Relaxed structures: RbTiPO5

Hydrostatic pressure was applied to RbTiPO5. The atoms and the lattice relaxed at each pressure.

RbTiPO5 (Pna21), relaxed in PBEsol:
{"group": "Pna2_1", "cell": {"a": 12.958, "b": 6.505, "c": 10.567}, "sites": [["O", "4a", 0.0133, 0.9637, 0.1432], ["O", "4a", 0.014, 0.0166, 0.8789], ["O", "4a", 0.0954, 0.6969, 0.2883], ["O", "4a", 0.0984, 0.2977, 0.7461], ["O", "4a", 0.113, 0.3061, 0.0426], ["O", "4a", 0.1131, 0.6874, 0.9848], ["O", "4a", 0.2207, 0.0413, 0.8853], ["O", "4a", 0.2226, 0.9476, 0.138], ["O", "4a", 0.2485, 0.9577, 0.3985], ["O", "4a", 0.2485, 0.0397, 0.629], ["P", "4a", 0.0007, 0.1635, 0.7665], ["P", "4a", 0.1799, 0.497, 0.0145], ["Rb", "4a", 0.107, 0.3084, 0.4573], ["Rb", "4a", 0.1194, 0.7186, 0.7077], ["Ti", "4a", 0.1285, 0.0012, 0.0216], ["Ti", "4a", 0.2463, 0.7381, 0.2712]]}

RbTiPO5 (Pna21), relaxed in r2SCAN:
{"group": "Pna2_1", "cell": {"a": 12.981, "b": 6.525, "c": 10.551}, "sites": [["O", "4a", 0.0139, 0.9611, 0.1441], ["O", "4a", 0.0139, 0.0194, 0.8791], ["O", "4a", 0.0949, 0.6966, 0.2885], ["O", "4a", 0.0979, 0.2969, 0.7468], ["O", "4a", 0.1132, 0.3077, 0.0434], ["O", "4a", 0.114, 0.6863, 0.9849], ["O", "4a", 0.2208, 0.0411, 0.8854], ["O", "4a", 0.2227, 0.9488, 0.1385], ["O", "4a", 0.2488, 0.9562, 0.3997], ["O", "4a", 0.2491, 0.0403, 0.629], ["P", "4a", 0.0005, 0.1648, 0.767], ["P", "4a", 0.1799, 0.497, 0.0149], ["Rb", "4a", 0.1064, 0.3088, 0.4549], ["Rb", "4a", 0.1166, 0.7171, 0.7033], ["Ti", "4a", 0.1287, 0.0013, 0.0222], ["Ti", "4a", 0.2466, 0.7378, 0.2717]]}

RbTiPO5 (Pna21), at 2.5 GPa, relaxed in PBEsol:
{"group": "Pna2_1", "cell": {"a": 12.832, "b": 6.443, "c": 10.48}, "sites": [["O", "4a", 0.0119, 0.9613, 0.1428], ["O", "4a", 0.0119, 0.0176, 0.8801], ["O", "4a", 0.0952, 0.6902, 0.288], ["O", "4a", 0.099, 0.3018, 0.748], ["O", "4a", 0.1113, 0.3064, 0.043], ["O", "4a", 0.1124, 0.6877, 0.984], ["O", "4a", 0.2203, 0.0377, 0.8848], ["O", "4a", 0.223, 0.9491, 0.1388], ["O", "4a", 0.2465, 0.9581, 0.3989], ["O", "4a", 0.2474, 0.0384, 0.6293], ["P", "4a", 0.0005, 0.1665, 0.7671], ["P", "4a", 0.1801, 0.4967, 0.0144], ["Rb", "4a", 0.107, 0.3114, 0.4568], ["Rb", "4a", 0.1174, 0.7185, 0.7058], ["Ti", "4a", 0.1278, 0.0008, 0.0209], ["Ti", "4a", 0.2464, 0.7385, 0.2708]]}

RbTiPO5 (Pna21), at 2.5 GPa, relaxed in r2SCAN:
{"group": "Pna2_1", "cell": {"a": 12.86, "b": 6.466, "c": 10.468}, "sites": [["O", "4a", 0.0119, 0.0203, 0.8801], ["O", "4a", 0.0124, 0.9586, 0.1435], ["O", "4a", 0.0947, 0.6903, 0.2882], ["O", "4a", 0.0986, 0.3007, 0.7486], ["O", "4a", 0.1117, 0.3078, 0.0437], ["O", "4a", 0.1135, 0.6866, 0.9841], ["O", "4a", 0.2205, 0.0377, 0.8851], ["O", "4a", 0.2229, 0.9501, 0.1395], ["O", "4a", 0.2469, 0.9563, 0.4003], ["O", "4a", 0.248, 0.039, 0.6294], ["P", "4a", 0.0005, 0.1677, 0.7675], ["P", "4a", 0.1801, 0.4967, 0.0149], ["Rb", "4a", 0.1064, 0.3112, 0.4545], ["Rb", "4a", 0.1147, 0.717, 0.7014], ["Ti", "4a", 0.128, 0.0008, 0.0214], ["Ti", "4a", 0.2465, 0.7383, 0.2713]]}

RbTiPO5 (Pna21), at 5 GPa, relaxed in PBEsol:
{"group": "Pna2_1", "cell": {"a": 12.716, "b": 6.389, "c": 10.4}, "sites": [["O", "4a", 0.0096, 0.0186, 0.881], ["O", "4a", 0.0104, 0.9582, 0.1422], ["O", "4a", 0.0951, 0.6835, 0.2875], ["O", "4a", 0.0996, 0.3057, 0.75], ["O", "4a", 0.1098, 0.3067, 0.0434], ["O", "4a", 0.1118, 0.6877, 0.9831], ["O", "4a", 0.2198, 0.0342, 0.8841], ["O", "4a", 0.2232, 0.9508, 0.1395], ["O", "4a", 0.2445, 0.9581, 0.3993], ["O", "4a", 0.2461, 0.0374, 0.6294], ["P", "4a", 0.0003, 0.1695, 0.7676], ["P", "4a", 0.1804, 0.4964, 0.0143], ["Rb", "4a", 0.1071, 0.3141, 0.4569], ["Rb", "4a", 0.1155, 0.7186, 0.7041], ["Ti", "4a", 0.127, 0.0004, 0.0204], ["Ti", "4a", 0.2465, 0.7386, 0.2706]]}

RbTiPO5 (Pna21), at 5 GPa, relaxed in r2SCAN:
{"group": "Pna2_1", "cell": {"a": 12.75, "b": 6.414, "c": 10.393}, "sites": [["O", "4a", 0.01, 0.021, 0.8808], ["O", "4a", 0.011, 0.9556, 0.1428], ["O", "4a", 0.0944, 0.6843, 0.2877], ["O", "4a", 0.0993, 0.3043, 0.7505], ["O", "4a", 0.1103, 0.3078, 0.044], ["O", "4a", 0.113, 0.6865, 0.9831], ["O", "4a", 0.2201, 0.0344, 0.8847], ["O", "4a", 0.2229, 0.9515, 0.1403], ["O", "4a", 0.2449, 0.9559, 0.4009], ["O", "4a", 0.247, 0.0379, 0.6297], ["P", "4a", 0.0004, 0.1704, 0.7678], ["P", "4a", 0.1803, 0.4962, 0.0149], ["Rb", "4a", 0.1065, 0.3131, 0.4547], ["Rb", "4a", 0.113, 0.717, 0.6996], ["Ti", "4a", 0.1273, 0.0003, 0.0207], ["Ti", "4a", 0.2464, 0.7385, 0.2711]]}

RbTiPO5 (Pna21), at 10 GPa, relaxed in PBEsol:
{"group": "Pna2_1", "cell": {"a": 12.511, "b": 6.295, "c": 10.255}, "sites": [["O", "4a", 0.0051, 0.0208, 0.8827], ["O", "4a", 0.0077, 0.9514, 0.141], ["O", "4a", 0.0949, 0.6708, 0.2863], ["O", "4a", 0.1005, 0.3133, 0.7546], ["O", "4a", 0.1074, 0.3071, 0.0446], ["O", "4a", 0.111, 0.687, 0.9806], ["O", "4a", 0.2186, 0.0272, 0.8823], ["O", "4a", 0.2236, 0.954, 0.1404], ["O", "4a", 0.2404, 0.9571, 0.4003], ["O", "4a", 0.2437, 0.0361, 0.6294], ["P", "4a", 0.0001, 0.8245, 0.2688], ["P", "4a", 0.181, 0.4956, 0.014], ["Rb", "4a", 0.1072, 0.3178, 0.4579], ["Rb", "4a", 0.1116, 0.719, 0.7006], ["Ti", "4a", 0.1256, 0.9998, 0.0196], ["Ti", "4a", 0.2464, 0.7383, 0.2703]]}

RbTiPO5 (Pna21), at 10 GPa, relaxed in r2SCAN:
{"group": "Pna2_1", "cell": {"a": 12.555, "b": 6.323, "c": 10.259}, "sites": [["O", "4a", 0.0064, 0.0223, 0.8816], ["O", "4a", 0.008, 0.9487, 0.1411], ["O", "4a", 0.0937, 0.6728, 0.2865], ["O", "4a", 0.1008, 0.3111, 0.7547], ["O", "4a", 0.1079, 0.3075, 0.0448], ["O", "4a", 0.1125, 0.6856, 0.9806], ["O", "4a", 0.2194, 0.0281, 0.8835], ["O", "4a", 0.2227, 0.9544, 0.1419], ["O", "4a", 0.2406, 0.954, 0.4026], ["O", "4a", 0.2454, 0.036, 0.6304], ["P", "4a", 0.0006, 0.1759, 0.7685], ["P", "4a", 0.1809, 0.4948, 0.0148], ["Rb", "4a", 0.1066, 0.316, 0.4557], ["Rb", "4a", 0.1098, 0.7172, 0.6961], ["Ti", "4a", 0.126, 0.9992, 0.0197], ["Ti", "4a", 0.2457, 0.7382, 0.271]]}
